Relaxed structures: Zn2SSe

The S and Se atoms of Zn2SSe were arranged in different patterns on the sites that they share. All patterns used one cell of 16 atoms with 8 of these sites, and the atoms and the lattice relaxed.

Zn2SSe (Ima2), relaxed in PBEsol (VASP):
{"group": "Ima2", "cell": {"a": 7.776, "b": 7.778, "c": 10.998}, "sites": [["S", "4a", 0, 0, 0.126], ["S", "4b", 0.25, 0.7488, 0.8756], ["Se", "4a", 0, 0, 0.6247], ["Se", "4b", 0.25, 0.249, 0.3755], ["Zn", "4b", 0.25, 0.5062, 0.7468], ["Zn", "4b", 0.25, 0.5071, 0.2544], ["Zn", "8c", 0.0067, 0.7422, 0.5005]]}

Zn2SSe (F-43m), relaxed in PBEsol (VASP):
{"group": "F-43m", "cell": {"a": 10.999}, "sites": [["S", "16e", 0.1246, 0.1246, 0.8754], ["Se", "16e", 0.1258, 0.1258, 0.3742], ["Zn", "4a", 0, 0, 0], ["Zn", "4b", 0, 0, 0.5], ["Zn", "24g", 0.0077, 0.25, 0.75]]}
